Relaxed structures: In3GaAl2P6

One point defect at a time was put into In3GaAl2P6: In-on-Al antisite; P vacancy (site 3 of 3); Al interstitial. The perfect cell has 24 atoms. Its lattice was held, and the atoms relaxed.

In3GaAl2P6 (P-4m2), relaxed in PBE:
{"group": "P-4m2", "cell": {"a": 4.044, "c": 17.228}, "sites": [["Al", "2e", 0, 0, 0.1664], ["Ga", "1d", 0, 0, 0.5], ["In", "1b", 0.5, 0.5, 0], ["In", "2f", 0.5, 0.5, 0.3328], ["P", "2g", 0, 0.5, 0.2419], ["P", "2g", 0, 0.5, 0.5767], ["P", "2g", 0, 0.5, 0.9092]]}

A neutral In-on-Al antisite in In3GaAl2P6 (P-4m2), 24-atom cell, relaxed in PBE:
24
Lattice="4.0442 4.0442 0 -4.0442 4.0442 0 0 -4.0442 17.2279" pbc="T T T"
In -2.022 2.022 0.074
In 2.022 2.022 0.074
P -2.008 4.044 1.622
P 2.008 4.044 1.622
Al 0 0 2.892
Al 0 4.044 2.916
P 0 2.016 4.186
P 0 6.073 4.186
In -2.022 2.022 5.733
In 2.022 2.022 5.733
P -2.015 4.044 7.274
P 2.015 4.044 7.274
Ga 0 0 8.563
Ga 0 4.044 8.59
P 0 -2.006 9.879
P 0 2.006 9.879
In -2.022 2.022 11.421
In 2.022 2.022 11.421
P -2.128 0 12.958
P 2.128 0 12.958
In 0 0 14.361
Al 0 4.044 14.362
P 0 -2.128 15.765
P 0 2.128 15.765

A neutral P vacancy (site 3 of 3) in In3GaAl2P6 (P-4m2), 24-atom cell, spin-polarized, relaxed in PBE:
23
Lattice="4.0442 4.0442 0 -4.0442 4.0442 0 0 -4.0442 17.2279" pbc="T T T"
In -2.022 2.047 0.041
In -2.022 6.042 0.041
P 2.022 4.044 1.582
P -2.022 4.044 1.662
Al -0.054 0 2.961
Al 0.054 4.044 2.961
P 0 2.022 4.279
P 0 6.066 4.279
In 2.022 1.682 5.893
In -2.022 2.362 5.893
P 2.022 4.044 7.111
Ga -0.111 0 8.491
Ga 0.111 4.044 8.491
P 0 -2.022 9.808
P 0 2.022 9.808
In -2.022 2.024 11.425
In 2.022 2.02 11.425
P -2.022 0 13.008
P 2.022 0 13.019
Al 0.003 0 14.351
Al -0.003 4.044 14.351
P 0 -2.022 15.668
P 0 2.022 15.668

A neutral Al interstitial in In3GaAl2P6 (P-4m2), 24-atom cell, relaxed in PBE:
25
Lattice="4.0442 4.0442 0 -4.0442 4.0442 0 0 -4.0442 17.2279" pbc="T T T"
In -1.924 6.097 0.149
In -1.813 2.053 0.189
P -2.001 4.087 1.683
P 2.043 4.064 1.683
Al 0.007 0.025 2.95
Al 0.007 4.082 2.95
P -0.044 2.053 4.204
P -0.023 6.097 4.208
In 1.981 2.053 5.724
In -2.071 2.053 5.757
P -2.159 4.09 7.263
P 1.885 4.061 7.263
Ga -0.151 0.034 8.542
Ga -0.151 4.072 8.542
P -0.088 -1.991 9.8
P -0.332 2.053 9.877
In 1.799 2.053 11.172
In -2.261 2.053 11.659
P -1.766 -0.044 13.227
P 2.278 0.106 13.227
Al -0.417 -1.991 13.278
Al 0.294 0.185 14.561
Al 0.294 3.922 14.561
P 0.142 -1.991 15.749
P 0.172 2.053 15.939
